Relaxed structures: Ge3Si5C4

Biaxial strain was applied to Ge3Si5C4 in the (100) plane. Positive strain is tensile. Indices refer to the conventional cell of the ordered crystal (Pm). The atoms and the rest of the lattice relaxed, so that the only stress is the imposed one.

Ge3Si5C4 (Pm), -2.4% biaxial strain in the (100) plane, relaxed in r2SCAN (VASP):
{"group": "Pm", "cell": {"a": 4.975, "b": 2.928, "c": 10.912, "beta": 92.61}, "sites": [["C", "1a", 0.7971, 0, 0.1922], ["C", "1b", 0.1995, 0.5, 0.3107], ["C", "1b", 0.2486, 0.5, 0.6286], ["C", "1b", 0.9752, 0.5, 0.2086], ["Ge", "1a", 0.4646, 0, 0.3053], ["Ge", "1b", 0.0948, 0.5, 0.8089], ["Ge", "1b", 0.175, 0.5, 0.0447], ["Si", "1a", 0.4621, 0, 0.6548], ["Si", "1a", 0.5818, 0, 0.0426], ["Si", "1a", 0.7012, 0, 0.8396], ["Si", "1a", 0.7219, 0, 0.4889], ["Si", "1b", 0.0782, 0.5, 0.4751]]}

Ge3Si5C4 (Pm), -2.4% biaxial strain in the (100) plane, relaxed in PBE (GPAW):
{"group": "Pm", "cell": {"a": 5.035, "b": 2.911, "c": 11.031, "beta": 93.31}, "sites": [["C", "1a", 0.7978, 0, 0.1933], ["C", "1b", 0.1923, 0.5, 0.3104], ["C", "1b", 0.253, 0.5, 0.6276], ["C", "1b", 0.967, 0.5, 0.2118], ["Ge", "1a", 0.4598, 0, 0.3037], ["Ge", "1b", 0.1094, 0.5, 0.807], ["Ge", "1b", 0.1603, 0.5, 0.0448], ["Si", "1a", 0.4706, 0, 0.6544], ["Si", "1a", 0.5821, 0, 0.0429], ["Si", "1a", 0.7045, 0, 0.8414], ["Si", "1a", 0.7222, 0, 0.4881], ["Si", "1b", 0.0809, 0.5, 0.4746]]}

Ge3Si5C4 (Pm), -1.2% biaxial strain in the (100) plane, relaxed in r2SCAN (VASP):
{"group": "Pm", "cell": {"a": 4.92, "b": 2.964, "c": 11.046, "beta": 92.36}, "sites": [["C", "1a", 0.7969, 0, 0.1924], ["C", "1b", 0.2019, 0.5, 0.3105], ["C", "1b", 0.2472, 0.5, 0.6285], ["C", "1b", 0.9786, 0.5, 0.2084], ["Ge", "1a", 0.467, 0, 0.3055], ["Ge", "1b", 0.0901, 0.5, 0.8096], ["Ge", "1b", 0.1776, 0.5, 0.0452], ["Si", "1a", 0.4606, 0, 0.6541], ["Si", "1a", 0.5829, 0, 0.0432], ["Si", "1a", 0.6962, 0, 0.839], ["Si", "1a", 0.7216, 0, 0.4884], ["Si", "1b", 0.0794, 0.5, 0.475]]}

Ge3Si5C4 (Pm), -1.2% biaxial strain in the (100) plane, relaxed in PBE (GPAW):
{"group": "Pm", "cell": {"a": 4.974, "b": 2.947, "c": 11.166, "beta": 93.03}, "sites": [["C", "1a", 0.797, 0, 0.1934], ["C", "1b", 0.1952, 0.5, 0.3099], ["C", "1b", 0.2506, 0.5, 0.6277], ["C", "1b", 0.9706, 0.5, 0.2112], ["Ge", "1a", 0.463, 0, 0.3044], ["Ge", "1b", 0.1063, 0.5, 0.8079], ["Ge", "1b", 0.1626, 0.5, 0.045], ["Si", "1a", 0.4682, 0, 0.6541], ["Si", "1a", 0.5841, 0, 0.0433], ["Si", "1a", 0.6979, 0, 0.8409], ["Si", "1a", 0.7218, 0, 0.488], ["Si", "1b", 0.0826, 0.5, 0.4743]]}

Ge3Si5C4 (Pm), +1.2% biaxial strain in the (100) plane, relaxed in r2SCAN (VASP):
{"group": "Pm", "cell": {"a": 4.822, "b": 3.036, "c": 11.315, "beta": 92.22}, "sites": [["C", "1a", 0.7942, 0, 0.1928], ["C", "1b", 0.2047, 0.5, 0.3107], ["C", "1b", 0.2473, 0.5, 0.6276], ["C", "1b", 0.9828, 0.5, 0.209], ["Ge", "1a", 0.4695, 0, 0.3064], ["Ge", "1b", 0.0887, 0.5, 0.8104], ["Ge", "1b", 0.1764, 0.5, 0.0465], ["Si", "1a", 0.4602, 0, 0.6525], ["Si", "1a", 0.5844, 0, 0.0439], ["Si", "1a", 0.6896, 0, 0.8381], ["Si", "1a", 0.7221, 0, 0.4875], ["Si", "1b", 0.0799, 0.5, 0.4747]]}

Ge3Si5C4 (Pm), +1.2% biaxial strain in the (100) plane, relaxed in PBE (GPAW):
{"group": "Pm", "cell": {"a": 4.856, "b": 3.019, "c": 11.437, "beta": 92.47}, "sites": [["C", "1a", 0.7975, 0, 0.1935], ["C", "1b", 0.2007, 0.5, 0.3093], ["C", "1b", 0.2462, 0.5, 0.6278], ["C", "1b", 0.9786, 0.5, 0.2106], ["Ge", "1a", 0.4685, 0, 0.3052], ["Ge", "1b", 0.0952, 0.5, 0.8086], ["Ge", "1b", 0.1698, 0.5, 0.046], ["Si", "1a", 0.4634, 0, 0.6532], ["Si", "1a", 0.5878, 0, 0.0445], ["Si", "1a", 0.687, 0, 0.8396], ["Si", "1a", 0.7202, 0, 0.4876], ["Si", "1b", 0.0852, 0.5, 0.4741]]}

Ge3Si5C4 (Pm), +2.4% biaxial strain in the (100) plane, relaxed in r2SCAN (VASP):
{"group": "Pm", "cell": {"a": 4.769, "b": 3.072, "c": 11.449, "beta": 92.1}, "sites": [["C", "1a", 0.7933, 0, 0.1932], ["C", "1b", 0.2063, 0.5, 0.3109], ["C", "1b", 0.2469, 0.5, 0.6273], ["C", "1b", 0.9855, 0.5, 0.2095], ["Ge", "1a", 0.4708, 0, 0.307], ["Ge", "1b", 0.0877, 0.5, 0.81], ["Ge", "1b", 0.1761, 0.5, 0.0472], ["Si", "1a", 0.4599, 0, 0.6514], ["Si", "1a", 0.5866, 0, 0.0443], ["Si", "1a", 0.6855, 0, 0.8375], ["Si", "1a", 0.7228, 0, 0.4869], ["Si", "1b", 0.0786, 0.5, 0.4747]]}

Ge3Si5C4 (Pm), +2.4% biaxial strain in the (100) plane, relaxed in PBE (GPAW):
{"group": "Pm", "cell": {"a": 4.806, "b": 3.055, "c": 11.573, "beta": 92.42}, "sites": [["C", "1a", 0.7967, 0, 0.1937], ["C", "1b", 0.2024, 0.5, 0.3092], ["C", "1b", 0.2464, 0.5, 0.6271], ["C", "1b", 0.9811, 0.5, 0.2107], ["Ge", "1a", 0.47, 0, 0.3056], ["Ge", "1b", 0.0937, 0.5, 0.8088], ["Ge", "1b", 0.1697, 0.5, 0.0467], ["Si", "1a", 0.4627, 0, 0.6526], ["Si", "1a", 0.588, 0, 0.0452], ["Si", "1a", 0.6832, 0, 0.8393], ["Si", "1a", 0.7202, 0, 0.4873], ["Si", "1b", 0.086, 0.5, 0.4738]]}

Ge3Si5C4 (Pm), +2.4% biaxial strain in the (100) plane, other dimensions held, relaxed in r2SCAN (VASP):
{"group": "Pm", "cell": {"a": 4.872, "b": 3.072, "c": 11.449, "beta": 92.34}, "sites": [["C", "1a", 0.7945, 0, 0.1932], ["C", "1b", 0.2057, 0.5, 0.3107], ["C", "1b", 0.2522, 0.5, 0.6236], ["C", "1b", 0.9856, 0.5, 0.2092], ["Ge", "1a", 0.4697, 0, 0.3073], ["Ge", "1b", 0.0848, 0.5, 0.8123], ["Ge", "1b", 0.1776, 0.5, 0.048], ["Si", "1a", 0.4587, 0, 0.6508], ["Si", "1a", 0.5816, 0, 0.0456], ["Si", "1a", 0.6859, 0, 0.8381], ["Si", "1a", 0.7247, 0, 0.4875], ["Si", "1b", 0.079, 0.5, 0.4737]]}

Ge3Si5C4 (Pm), +2.4% biaxial strain in the (100) plane, other dimensions held, relaxed in PBE (GPAW):
{"group": "Pm", "cell": {"a": 4.914, "b": 3.055, "c": 11.573, "beta": 92.8}, "sites": [["C", "1a", 0.7977, 0, 0.1941], ["C", "1b", 0.2015, 0.5, 0.3094], ["C", "1b", 0.2514, 0.5, 0.6241], ["C", "1b", 0.9806, 0.5, 0.211], ["Ge", "1a", 0.4681, 0, 0.3061], ["Ge", "1b", 0.0929, 0.5, 0.8092], ["Ge", "1b", 0.1699, 0.5, 0.0474], ["Si", "1a", 0.4623, 0, 0.6518], ["Si", "1a", 0.5846, 0, 0.0463], ["Si", "1a", 0.6846, 0, 0.8398], ["Si", "1a", 0.7225, 0, 0.4878], ["Si", "1b", 0.0838, 0.5, 0.473]]}
